Relaxed structures: Hf3CoSi3

In Hf3CoSi3, one Si atom in 18 (next to 3 Co, 5 Hf and 1 Si) was replaced by Al, Ge or As. All runs used one cell of 42 atoms, in which the atoms and the lattice relaxed.

Hf3CoSi3 (C2/m), relaxed in PBEsol:
{"group": "C2/m", "cell": {"a": 9.763, "b": 3.787, "c": 12.604, "beta": 110.45}, "sites": [["Co", "4i", 0.2389, 0.5, 0.4117], ["Hf", "4i", 0.0207, 0, 0.3787], ["Hf", "4i", 0.1063, 0, 0.9193], ["Hf", "4i", 0.2471, 0, 0.227], ["Si", "4i", 0.0396, 0.5, 0.2386], ["Si", "4i", 0.1157, 0.5, 0.0754], ["Si", "4i", 0.1327, 0.5, 0.5481]]}

Hf3CoSi3 (C2/m), relaxed in HSE06:
{"group": "C2/m", "cell": {"a": 9.819, "b": 3.815, "c": 12.629, "beta": 110.61}, "sites": [["Co", "4i", 0.2401, 0.5, 0.4158], ["Hf", "4i", 0.022, 0, 0.3794], ["Hf", "4i", 0.1066, 0, 0.9189], ["Hf", "4i", 0.248, 0, 0.2266], ["Si", "4i", 0.0421, 0.5, 0.2399], ["Si", "4i", 0.115, 0.5, 0.0755], ["Si", "4i", 0.1334, 0.5, 0.5495]]}

Al substituting for Si (next to 3 Co, 5 Hf and 1 Si) in Hf3CoSi3 (C2/m), 1 in 18, relaxed in r2SCAN:
42
Lattice="4.9046 -5.7318 0.0011 -4.9046 -5.7318 -0.0011 4.4298 0 -11.8703" pbc="T T T"
Si 5.228 -9.544 -10.983
Si 5.221 -5.732 -10.974
Si 5.228 -1.919 -10.983
Hf 3.03 -7.64 -10.914
Hf 7.937 -5.732 -10.914
Hf 3.03 -3.824 -10.914
Hf 5.847 -7.637 -9.179
Hf 0.942 -5.732 -9.224
Hf 5.847 -3.826 -9.179
Si 3.771 -9.554 -9.047
Si 3.75 -5.732 -9.028
Si 3.771 -1.91 -9.047
Hf 2.975 -7.659 -7.369
Hf -1.926 -5.732 -7.372
Hf 2.975 -3.805 -7.369
Co 0.023 -7.696 -6.988
Co 4.949 -5.732 -6.968
Co 0.023 -3.767 -6.988
Si 1.14 -9.563 -6.512
Al 1.093 -5.732 -6.513
Si 1.14 -1.9 -6.512
Si 3.32 -9.553 -5.352
Si 3.32 -1.911 -5.352
Si 3.307 -5.732 -5.349
Co 4.4 -7.64 -4.9
Co 4.4 -3.824 -4.9
Co -0.565 -5.732 -4.835
Hf 1.471 -7.663 -4.491
Hf 6.368 -5.732 -4.496
Hf 1.471 -3.801 -4.491
Si 0.661 -9.555 -2.83
Si 0.668 -5.732 -2.842
Si 0.661 -1.909 -2.83
Hf -1.421 -7.64 -2.687
Hf 3.492 -5.732 -2.685
Hf -1.421 -3.823 -2.687
Hf 1.398 -7.64 -0.963
Hf -3.506 -5.732 -0.962
Hf 1.398 -3.823 -0.963
Si -0.797 -9.551 -0.894
Si -0.795 -5.732 -0.895
Si -0.797 -1.913 -0.894

Al substituting for Si (next to 3 Co, 5 Hf and 1 Si) in Hf3CoSi3 (C2/m), 1 in 18, relaxed in PBEsol:
42
Lattice="4.879 -5.7043 0.0035 -4.879 -5.7043 -0.0035 4.4009 0 -11.8297" pbc="T T T"
Si 5.202 -9.499 -10.947
Hf 3.011 -7.603 -10.878
Si 5.195 -5.704 -10.937
Hf 7.892 -5.704 -10.876
Hf 3.011 -3.806 -10.878
Si 5.202 -1.91 -10.947
Hf 0.926 -5.704 -9.191
Hf 5.807 -7.601 -9.145
Hf 5.807 -3.807 -9.145
Si 3.735 -9.508 -9.021
Si 3.716 -5.704 -9
Si 3.735 -1.901 -9.021
Hf -1.922 -5.704 -7.352
Hf 2.949 -7.622 -7.347
Hf 2.949 -3.786 -7.347
Co 0.022 -7.664 -6.988
Co 4.919 -5.704 -6.961
Co 0.022 -3.745 -6.988
Si 1.131 -9.52 -6.485
Al 1.073 -5.704 -6.484
Si 1.131 -1.889 -6.485
Si 3.307 -9.508 -5.338
Si 3.286 -5.704 -5.336
Si 3.307 -1.901 -5.338
Co 4.373 -7.601 -4.867
Co 4.373 -3.807 -4.867
Co -0.568 -5.704 -4.788
Hf 1.467 -7.626 -4.472
Hf 6.34 -5.704 -4.476
Hf 1.467 -3.783 -4.472
Si 0.666 -9.509 -2.818
Si 0.677 -5.704 -2.825
Si 0.666 -1.9 -2.818
Hf -1.41 -7.603 -2.681
Hf 3.479 -5.704 -2.678
Hf -1.41 -3.806 -2.681
Hf 1.388 -7.604 -0.958
Hf -3.49 -5.704 -0.959
Hf 1.388 -3.804 -0.958
Si -0.801 -9.505 -0.89
Si -0.799 -5.704 -0.891
Si -0.801 -1.904 -0.89

Al substituting for Si (next to 3 Co, 5 Hf and 1 Si) in Hf3CoSi3 (C2/m), 1 in 18, relaxed in HSE06:
42
Lattice="4.9121 -5.739 -0.0003 -4.9121 -5.739 0.0003 4.44 0 -11.8459" pbc="T T T"
Si 5.24 -9.555 -10.961
Si 5.233 -5.739 -10.952
Si 5.24 -1.923 -10.961
Hf 3.035 -7.649 -10.889
Hf 7.95 -5.739 -10.89
Hf 3.035 -3.829 -10.889
Hf 5.866 -7.646 -9.163
Hf 0.956 -5.739 -9.212
Hf 5.866 -3.832 -9.163
Si 3.793 -9.568 -9.014
Si 3.765 -5.739 -8.999
Si 3.793 -1.91 -9.014
Hf -1.928 -5.739 -7.353
Hf 2.991 -7.669 -7.35
Hf 2.991 -3.809 -7.35
Co 0.021 -7.7 -6.926
Co 4.96 -5.739 -6.917
Co 0.021 -3.778 -6.926
Si 1.136 -9.572 -6.511
Al 1.103 -5.739 -6.517
Si 1.136 -1.906 -6.511
Si 3.324 -9.565 -5.328
Si 3.318 -5.739 -5.326
Si 3.324 -1.913 -5.328
Co 4.409 -7.651 -4.923
Co -0.558 -5.739 -4.883
Co 4.409 -3.827 -4.923
Hf 1.47 -7.672 -4.485
Hf 6.37 -5.739 -4.489
Hf 1.47 -3.806 -4.485
Si 0.655 -5.739 -2.853
Si 0.654 -9.566 -2.833
Si 0.654 -1.912 -2.833
Hf -1.43 -7.652 -2.678
Hf 3.491 -5.739 -2.677
Hf -1.43 -3.826 -2.678
Hf 1.405 -7.648 -0.965
Hf -3.507 -5.739 -0.963
Hf 1.405 -3.83 -0.965
Si -0.798 -9.563 -0.892
Si -0.796 -5.739 -0.895
Si -0.798 -1.915 -0.892

Ge substituting for Si (next to 3 Co, 5 Hf and 1 Si) in Hf3CoSi3 (C2/m), 1 in 18, relaxed in r2SCAN:
42
Lattice="4.9066 -5.7226 0 -4.9066 -5.7226 0 4.4343 0 -11.8647" pbc="T T T"
Si 5.228 -9.535 -10.975
Si 5.228 -5.723 -10.969
Si 5.228 -1.91 -10.975
Hf 3.031 -7.629 -10.906
Hf 7.939 -5.723 -10.912
Hf 3.031 -3.816 -10.906
Hf 5.854 -7.632 -9.175
Hf 0.947 -5.723 -9.196
Hf 5.854 -3.814 -9.175
Si 3.77 -9.543 -9.042
Si 3.77 -5.723 -9.028
Si 3.77 -1.902 -9.042
Hf 2.978 -7.648 -7.373
Hf -1.945 -5.723 -7.368
Hf 2.978 -3.797 -7.373
Co 0.022 -7.676 -6.989
Co 4.952 -5.723 -6.969
Co 0.022 -3.769 -6.989
Si 1.135 -9.544 -6.506
Ge 1.142 -5.723 -6.512
Si 1.135 -1.901 -6.506
Si 3.307 -9.539 -5.357
Si 3.307 -1.906 -5.357
Si 3.342 -5.723 -5.338
Co 4.395 -7.636 -4.898
Co 4.395 -3.809 -4.898
Co -0.551 -5.723 -4.842
Hf 1.474 -7.639 -4.487
Hf 6.382 -5.723 -4.493
Hf 1.474 -3.806 -4.487
Si 0.66 -9.539 -2.832
Si 0.666 -5.723 -2.829
Si 0.66 -1.906 -2.832
Hf -1.423 -7.626 -2.689
Hf 3.483 -5.723 -2.684
Hf -1.423 -3.82 -2.689
Hf 1.399 -7.631 -0.959
Hf -3.507 -5.723 -0.958
Hf 1.399 -3.814 -0.959
Si -0.797 -9.535 -0.896
Si -0.795 -5.723 -0.893
Si -0.797 -1.91 -0.896

Ge substituting for Si (next to 3 Co, 5 Hf and 1 Si) in Hf3CoSi3 (C2/m), 1 in 18, relaxed in PBEsol:
42
Lattice="4.8808 -5.6955 0.0028 -4.8808 -5.6955 -0.0028 4.4042 0 -11.8218" pbc="T T T"
Si 5.202 -9.49 -10.936
Hf 3.011 -7.593 -10.868
Si 5.201 -5.696 -10.931
Hf 7.892 -5.696 -10.871
Hf 3.011 -3.798 -10.868
Si 5.202 -1.901 -10.936
Hf 0.931 -5.696 -9.16
Hf 5.813 -7.595 -9.139
Hf 5.813 -3.796 -9.139
Si 3.733 -9.497 -9.014
Si 3.735 -5.696 -8.999
Si 3.733 -1.894 -9.014
Hf 2.951 -7.61 -7.35
Hf -1.941 -5.696 -7.348
Hf 2.951 -3.781 -7.35
Co 0.023 -7.64 -6.985
Co 4.924 -5.696 -6.962
Co 0.023 -3.751 -6.985
Si 1.124 -9.5 -6.478
Ge 1.124 -5.696 -6.48
Si 1.124 -1.891 -6.478
Si 3.291 -9.494 -5.343
Si 3.324 -5.696 -5.324
Si 3.291 -1.897 -5.343
Co 4.367 -7.6 -4.862
Co 4.367 -3.791 -4.862
Co -0.553 -5.696 -4.805
Hf 1.469 -7.601 -4.468
Hf 6.352 -5.696 -4.471
Hf 1.469 -3.79 -4.468
Si 0.664 -9.494 -2.819
Si 0.672 -5.696 -2.813
Si 0.664 -1.897 -2.819
Hf -1.412 -7.59 -2.683
Hf 3.468 -5.696 -2.675
Hf -1.412 -3.801 -2.683
Hf 1.39 -7.595 -0.954
Hf -3.491 -5.696 -0.956
Hf 1.39 -3.796 -0.954
Si -0.8 -9.49 -0.892
Si -0.799 -5.696 -0.889
Si -0.8 -1.901 -0.892

Ge substituting for Si (next to 3 Co, 5 Hf and 1 Si) in Hf3CoSi3 (C2/m), 1 in 18, relaxed in HSE06:
42
Lattice="4.9138 -5.7322 -0.0017 -4.9138 -5.7322 0.0017 4.4447 0 -11.8344" pbc="T T T"
Si 5.239 -9.55 -10.947
Hf 3.035 -7.642 -10.874
Si 5.24 -5.732 -10.941
Hf 7.949 -5.732 -10.881
Hf 3.035 -3.822 -10.874
Si 5.239 -1.914 -10.947
Hf 5.872 -7.645 -9.155
Hf 0.958 -5.732 -9.176
Hf 5.872 -3.82 -9.155
Si 3.788 -9.56 -9.007
Si 3.789 -5.732 -8.994
Si 3.788 -1.905 -9.007
Hf 2.99 -7.661 -7.351
Hf 2.99 -3.803 -7.351
Hf -1.939 -5.732 -7.34
Co 0.016 -7.688 -6.932
Co 4.957 -5.732 -6.913
Co 0.016 -3.776 -6.932
Si 1.138 -9.56 -6.502
Ge 1.154 -5.732 -6.51
Si 1.138 -1.905 -6.502
Si 3.312 -9.553 -5.329
Si 3.346 -5.732 -5.312
Si 3.312 -1.912 -5.329
Co 4.409 -7.648 -4.921
Co -0.544 -5.732 -4.872
Co 4.409 -3.817 -4.921
Hf 1.472 -7.652 -4.481
Hf 6.391 -5.732 -4.486
Hf 1.472 -3.812 -4.481
Si 0.652 -9.556 -2.835
Si 0.656 -5.732 -2.837
Si 0.652 -1.909 -2.835
Hf -1.431 -7.639 -2.678
Hf 3.482 -5.732 -2.675
Hf -1.431 -3.825 -2.678
Hf 1.406 -7.643 -0.961
Hf -3.507 -5.732 -0.957
Hf 1.406 -3.821 -0.961
Si -0.798 -9.552 -0.893
Si -0.796 -5.732 -0.891
Si -0.798 -1.913 -0.893

As substituting for Si (next to 3 Co, 5 Hf and 1 Si) in Hf3CoSi3 (C2/m), 1 in 18, relaxed in r2SCAN:
42
Lattice="4.9093 -5.7131 -0.0011 -4.9093 -5.7131 0.0011 4.4392 0 -11.8635" pbc="T T T"
Si 5.231 -9.523 -10.972
Si 5.233 -5.713 -10.968
Si 5.231 -1.903 -10.972
Hf 3.033 -7.618 -10.905
Hf 7.942 -5.713 -10.914
Hf 3.033 -3.808 -10.905
Hf 5.861 -7.623 -9.173
Hf 0.954 -5.713 -9.181
Hf 5.861 -3.803 -9.173
Si 3.771 -9.531 -9.041
Si 3.779 -5.713 -9.032
Si 3.771 -1.895 -9.041
Hf 2.985 -7.639 -7.378
Hf -1.968 -5.713 -7.374
Hf 2.985 -3.787 -7.378
Co 0.029 -7.649 -6.984
Co 4.955 -5.713 -6.977
Co 0.029 -3.778 -6.984
Si 1.132 -9.524 -6.501
As 1.158 -5.713 -6.502
Si 1.132 -1.902 -6.501
Si 3.297 -9.527 -5.363
Si 3.297 -1.899 -5.363
Si 3.38 -5.713 -5.333
Co 4.392 -7.633 -4.896
Co -0.54 -5.713 -4.86
Co 4.392 -3.793 -4.896
Hf 1.484 -7.623 -4.479
Hf 6.39 -5.713 -4.49
Hf 1.484 -3.803 -4.479
Si 0.659 -9.523 -2.832
Si 0.662 -5.713 -2.825
Si 0.659 -1.903 -2.832
Hf -1.426 -7.613 -2.693
Hf 3.475 -5.713 -2.686
Hf -1.426 -3.813 -2.693
Hf 1.401 -7.619 -0.957
Hf -3.507 -5.713 -0.957
Hf 1.401 -3.807 -0.957
Si -0.796 -9.519 -0.897
Si -0.796 -5.713 -0.893
Si -0.796 -1.907 -0.897

As substituting for Si (next to 3 Co, 5 Hf and 1 Si) in Hf3CoSi3 (C2/m), 1 in 18, relaxed in PBEsol:
42
Lattice="4.8838 -5.6853 0.0023 -4.8838 -5.6853 -0.0023 4.4081 0 -11.8217" pbc="T T T"
Si 5.203 -9.476 -10.932
Hf 3.011 -7.581 -10.869
Si 5.205 -5.685 -10.931
Hf 7.895 -5.685 -10.873
Hf 3.011 -3.789 -10.869
Si 5.203 -1.894 -10.932
Hf 5.819 -7.583 -9.137
Hf 0.938 -5.685 -9.145
Hf 5.819 -3.787 -9.137
Si 3.735 -9.483 -9.012
Si 3.742 -5.685 -9.006
Si 3.735 -1.888 -9.012
Hf 2.957 -7.597 -7.353
Hf -1.966 -5.685 -7.355
Hf 2.957 -3.773 -7.353
Co 0.029 -7.609 -6.981
Co 4.927 -5.685 -6.973
Co 0.029 -3.761 -6.981
Si 1.118 -9.478 -6.474
As 1.14 -5.685 -6.474
Si 1.118 -1.893 -6.474
Si 3.281 -9.481 -5.349
Si 3.363 -5.685 -5.319
Si 3.281 -1.889 -5.349
Co 4.363 -7.598 -4.857
Co 4.363 -3.773 -4.857
Co -0.541 -5.685 -4.826
Hf 1.479 -7.582 -4.462
Hf 6.358 -5.685 -4.468
Hf 1.479 -3.788 -4.462
Si 0.664 -9.476 -2.819
Si 0.666 -5.685 -2.81
Si 0.664 -1.895 -2.819
Hf -1.416 -7.577 -2.687
Hf 3.46 -5.685 -2.676
Hf -1.416 -3.793 -2.687
Hf 1.392 -7.582 -0.952
Hf -3.492 -5.685 -0.955
Hf 1.392 -3.789 -0.952
Si -0.799 -9.473 -0.893
Si -0.8 -5.685 -0.89
Si -0.799 -1.898 -0.893

As substituting for Si (next to 3 Co, 5 Hf and 1 Si) in Hf3CoSi3 (C2/m), 1 in 18, relaxed in HSE06:
42
Lattice="4.9123 -5.7276 -0.0046 -4.9123 -5.7276 0.0046 4.4504 0 -11.8331" pbc="T T T"
Si 5.243 -9.548 -10.944
Hf 3.041 -7.638 -10.874
Si 5.245 -5.728 -10.942
Hf 7.953 -5.728 -10.882
Hf 3.041 -3.817 -10.874
Si 5.243 -1.907 -10.944
Hf 5.876 -7.641 -9.157
Hf 0.967 -5.728 -9.155
Hf 5.876 -3.815 -9.157
Si 3.788 -9.553 -9.006
Si 3.796 -5.728 -8.997
Si 3.788 -1.903 -9.006
Hf 2.991 -7.657 -7.358
Hf 2.991 -3.798 -7.358
Hf -1.951 -5.728 -7.342
Co 0.031 -7.673 -6.937
Co 4.955 -5.728 -6.92
Co 0.031 -3.782 -6.937
Si 1.139 -9.55 -6.497
As 1.163 -5.728 -6.49
Si 1.139 -1.905 -6.497
Si 3.307 -9.546 -5.339
Si 3.376 -5.728 -5.309
Si 3.307 -1.909 -5.339
Co 4.404 -7.646 -4.923
Co -0.536 -5.728 -4.868
Co 4.404 -3.809 -4.923
Hf 1.479 -7.641 -4.472
Hf 6.403 -5.728 -4.485
Hf 1.479 -3.814 -4.472
Si 0.653 -9.549 -2.837
Si 0.655 -5.728 -2.827
Si 0.653 -1.907 -2.837
Hf -1.431 -7.633 -2.679
Hf 3.476 -5.728 -2.677
Hf -1.431 -3.823 -2.679
Hf 1.404 -7.639 -0.959
Hf -3.506 -5.728 -0.956
Hf 1.404 -3.816 -0.959
Si -0.797 -9.544 -0.895
Si -0.798 -5.728 -0.89
Si -0.797 -1.911 -0.895
